Relaxed structures: In6AlAs7

A uniaxial stress strained In6AlAs7 along [110]. Positive strain is tensile. Indices refer to the conventional cell of the ordered crystal (I-4m2). On the cubic axes of the simpler crystal in which Al and In aren't told apart, [110] is of the type <100>. The atoms and the rest of the lattice relaxed, so that the only stress is the imposed one.

In6AlAs7 (I-4m2), -1.5% uniaxial strain along [110], relaxed in PBEsol:
{"group": "F222", "cell": {"a": 5.943, "b": 6.066, "c": 42.311}, "sites": [["Al", "4c", 0.25, 0.25, 0.25], ["As", "4a", 0, 0, 0], ["As", "8g", 0, 0, 0.1458], ["As", "8g", 0, 0, 0.2809], ["As", "8g", 0, 0, 0.4271], ["In", "8h", 0.25, 0.25, 0.1094], ["In", "8h", 0.25, 0.25, 0.5365], ["In", "8h", 0.25, 0.25, 0.6823]]}

In6AlAs7 (I-4m2), -3% uniaxial strain along [110], relaxed in PBEsol:
{"group": "F222", "cell": {"a": 5.852, "b": 6.098, "c": 42.552}, "sites": [["Al", "4c", 0.25, 0.25, 0.25], ["As", "4a", 0, 0, 0], ["As", "8g", 0, 0, 0.1458], ["As", "8g", 0, 0, 0.281], ["As", "8g", 0, 0, 0.4271], ["In", "8h", 0.25, 0.25, 0.1094], ["In", "8h", 0.25, 0.25, 0.5365], ["In", "8h", 0.25, 0.25, 0.6822]]}

In6AlAs7 (I-4m2), -4.5% uniaxial strain along [110], relaxed in PBEsol:
{"group": "F222", "cell": {"a": 5.762, "b": 6.133, "c": 42.804}, "sites": [["Al", "4c", 0.25, 0.25, 0.25], ["As", "4a", 0, 0, 0], ["As", "8g", 0, 0, 0.1458], ["As", "8g", 0, 0, 0.281], ["As", "8g", 0, 0, 0.4271], ["In", "8h", 0.25, 0.25, 0.1093], ["In", "8h", 0.25, 0.25, 0.5364], ["In", "8h", 0.25, 0.25, 0.6822]]}

In6AlAs7 (I-4m2), -4.5% uniaxial strain along [110], other dimensions held, relaxed in PBEsol:
{"group": "F222", "cell": {"a": 5.762, "b": 6.033, "c": 42.08}, "sites": [["Al", "4c", 0.25, 0.25, 0.25], ["As", "4a", 0, 0, 0], ["As", "8g", 0, 0, 0.1459], ["As", "8g", 0, 0, 0.2809], ["As", "8g", 0, 0, 0.4271], ["In", "8h", 0.25, 0.25, 0.1094], ["In", "8h", 0.25, 0.25, 0.5365], ["In", "8h", 0.25, 0.25, 0.6823]]}
